Relaxed structures: SrAgSi

In SrAgSi, every Ag atom was replaced by Cd or Au. Each began in the structure of SrAgSi, and the atoms and the lattice relaxed within its symmetry.

SrAgSi (I-4m2), relaxed in r2SCAN+D3(BJ) (VASP):
{"group": "I-4m2", "cell": {"a": 4.416, "c": 15.149}, "sites": [["Ag", "4e", 0, 0, 0.4093], ["Si", "4f", 0, 0.5, 0.6733], ["Sr", "2a", 0, 0, 0], ["Sr", "2c", 0, 0.5, 0.25]]}

SrAgSi (I-4m2), relaxed in TM (VASP):
{"group": "I-4m2", "cell": {"a": 4.397, "c": 15.171}, "sites": [["Ag", "4e", 0, 0, 0.4095], ["Si", "4f", 0, 0.5, 0.6735], ["Sr", "2a", 0, 0, 0], ["Sr", "2c", 0, 0.5, 0.25]]}

SrAgSi (I-4m2), relaxed in HSE12s (our DFT code):
{"group": "I-4m2", "cell": {"a": 4.498, "c": 15.2}, "sites": [["Ag", "4e", 0, 0, 0.4077], ["Si", "4f", 0, 0.5, 0.6736], ["Sr", "2a", 0, 0, 0], ["Sr", "2c", 0, 0.5, 0.25]]}

SrAgSi (I-4m2), relaxed in rev-vdW-DF2 (CP2K):
{"group": "I-4m2", "cell": {"a": 4.424, "c": 15.393}, "sites": [["Ag", "4e", 0, 0, 0.4098], ["Si", "4f", 0, 0.5, 0.6744], ["Sr", "2a", 0, 0, 0], ["Sr", "2c", 0, 0.5, 0.25]]}

SrCdSi (I-4m2), relaxed in PBEsol (our DFT code):
{"group": "I-4m2", "cell": {"a": 4.456, "c": 15.576}, "sites": [["Cd", "4e", 0, 0, 0.4114], ["Si", "4f", 0, 0.5, 0.6745], ["Sr", "2a", 0, 0, 0], ["Sr", "2c", 0, 0.5, 0.25]]}

SrCdSi (I-4m2), relaxed in r2SCAN+D3(BJ) (VASP):
{"group": "I-4m2", "cell": {"a": 4.488, "c": 15.576}, "sites": [["Cd", "4e", 0, 0, 0.411], ["Si", "4f", 0, 0.5, 0.6744], ["Sr", "2a", 0, 0, 0], ["Sr", "2c", 0, 0.5, 0.25]]}

SrCdSi (I-4m2), relaxed in TM (VASP):
{"group": "I-4m2", "cell": {"a": 4.46, "c": 15.632}, "sites": [["Cd", "4e", 0, 0, 0.4114], ["Si", "4f", 0, 0.5, 0.675], ["Sr", "2a", 0, 0, 0], ["Sr", "2c", 0, 0.5, 0.25]]}

SrCdSi (I-4m2), relaxed in HSE12s (our DFT code):
{"group": "I-4m2", "cell": {"a": 4.539, "c": 15.714}, "sites": [["Cd", "4e", 0, 0, 0.4105], ["Si", "4f", 0, 0.5, 0.6748], ["Sr", "2a", 0, 0, 0], ["Sr", "2c", 0, 0.5, 0.25]]}

SrCdSi (I-4m2), relaxed in HSE06 (our DFT code):
{"group": "I-4m2", "cell": {"a": 4.534, "c": 15.688}, "sites": [["Cd", "4e", 0, 0, 0.4105], ["Si", "4f", 0, 0.5, 0.6744], ["Sr", "2a", 0, 0, 0], ["Sr", "2c", 0, 0.5, 0.25]]}

SrCdSi (I-4m2), relaxed in rev-vdW-DF2 (CP2K):
{"group": "I-4m2", "cell": {"a": 4.502, "c": 15.795}, "sites": [["Cd", "4e", 0, 0, 0.4113], ["Si", "4f", 0, 0.5, 0.6755], ["Sr", "2a", 0, 0, 0], ["Sr", "2c", 0, 0.5, 0.25]]}

SrAuSi (I-4m2), relaxed in PBEsol (our DFT code):
{"group": "I-4m2", "cell": {"a": 4.339, "c": 15.065}, "sites": [["Au", "4e", 0, 0, 0.4083], ["Si", "4f", 0, 0.5, 0.672], ["Sr", "2a", 0, 0, 0], ["Sr", "2c", 0, 0.5, 0.25]]}

SrAuSi (I-4m2), relaxed in r2SCAN+D3(BJ) (VASP):
{"group": "I-4m2", "cell": {"a": 4.365, "c": 15.063}, "sites": [["Au", "4e", 0, 0, 0.4078], ["Si", "4f", 0, 0.5, 0.6723], ["Sr", "2a", 0, 0, 0], ["Sr", "2c", 0, 0.5, 0.25]]}

SrAuSi (I-4m2), relaxed in TM (VASP):
{"group": "I-4m2", "cell": {"a": 4.345, "c": 15.102}, "sites": [["Au", "4e", 0, 0, 0.4085], ["Si", "4f", 0, 0.5, 0.6725], ["Sr", "2a", 0, 0, 0], ["Sr", "2c", 0, 0.5, 0.25]]}

SrAuSi (I-4m2), relaxed in HSE12s (our DFT code):
{"group": "I-4m2", "cell": {"a": 4.436, "c": 15.031}, "sites": [["Au", "4e", 0, 0, 0.4061], ["Si", "4f", 0, 0.5, 0.672], ["Sr", "2a", 0, 0, 0], ["Sr", "2c", 0, 0.5, 0.25]]}

SrAuSi (I-4m2), relaxed in HSE06 (our DFT code):
{"group": "I-4m2", "cell": {"a": 4.426, "c": 15.068}, "sites": [["Au", "4e", 0, 0, 0.4066], ["Si", "4f", 0, 0.5, 0.6721], ["Sr", "2a", 0, 0, 0], ["Sr", "2c", 0, 0.5, 0.25]]}

SrAuSi (I-4m2), relaxed in rev-vdW-DF2 (CP2K):
{"group": "I-4m2", "cell": {"a": 4.373, "c": 15.206}, "sites": [["Au", "4e", 0, 0, 0.4083], ["Si", "4f", 0, 0.5, 0.6725], ["Sr", "2a", 0, 0, 0], ["Sr", "2c", 0, 0.5, 0.25]]}

SrCdSi (I-4m2), held on the lattice of SrAgSi, relaxed in r2SCAN (our DFT code):
{"group": "I-4m2", "cell": {"a": 4.458, "c": 15.174}, "sites": [["Cd", "4e", 0, 0, 0.4108], ["Si", "4f", 0, 0.5, 0.6732], ["Sr", "2a", 0, 0, 0], ["Sr", "2c", 0, 0.5, 0.25]]}

SrCdSi (I-4m2), held on the lattice of SrAgSi, relaxed in PBEsol (our DFT code):
{"group": "I-4m2", "cell": {"a": 4.386, "c": 15.133}, "sites": [["Cd", "4e", 0, 0, 0.4113], ["Si", "4f", 0, 0.5, 0.6734], ["Sr", "2a", 0, 0, 0], ["Sr", "2c", 0, 0.5, 0.25]]}

SrCdSi (I-4m2), held on the lattice of SrAgSi, relaxed in r2SCAN+D3(BJ) (VASP):
{"group": "I-4m2", "cell": {"a": 4.416, "c": 15.15}, "sites": [["Cd", "4e", 0, 0, 0.0891], ["Si", "4f", 0, 0.5, 0.1734], ["Sr", "2b", 0, 0, 0.5], ["Sr", "2d", 0, 0.5, 0.75]]}

SrCdSi (I-4m2), held on the lattice of SrAgSi, relaxed in TM (VASP):
{"group": "I-4m2", "cell": {"a": 4.397, "c": 15.172}, "sites": [["Cd", "4e", 0, 0, 0.4112], ["Si", "4f", 0, 0.5, 0.6738], ["Sr", "2a", 0, 0, 0], ["Sr", "2c", 0, 0.5, 0.25]]}

SrCdSi (I-4m2), held on the lattice of SrAgSi, relaxed in HSE12s (our DFT code):
{"group": "I-4m2", "cell": {"a": 4.498, "c": 15.206}, "sites": [["Cd", "4e", 0, 0, 0.0897], ["Si", "4f", 0, 0.5, 0.1734], ["Sr", "2b", 0, 0, 0.5], ["Sr", "2d", 0, 0.5, 0.75]]}

SrCdSi (I-4m2), held on the lattice of SrAgSi, relaxed in HSE06 (our DFT code):
{"group": "I-4m2", "cell": {"a": 4.48, "c": 15.247}, "sites": [["Cd", "4e", 0, 0, 0.4105], ["Si", "4f", 0, 0.5, 0.6733], ["Sr", "2a", 0, 0, 0], ["Sr", "2c", 0, 0.5, 0.25]]}

SrCdSi (I-4m2), held on the lattice of SrAgSi, relaxed in rev-vdW-DF2 (CP2K):
{"group": "I-4m2", "cell": {"a": 4.424, "c": 15.394}, "sites": [["Cd", "4e", 0, 0, 0.4113], ["Si", "4f", 0, 0.5, 0.6745], ["Sr", "2a", 0, 0, 0], ["Sr", "2c", 0, 0.5, 0.25]]}
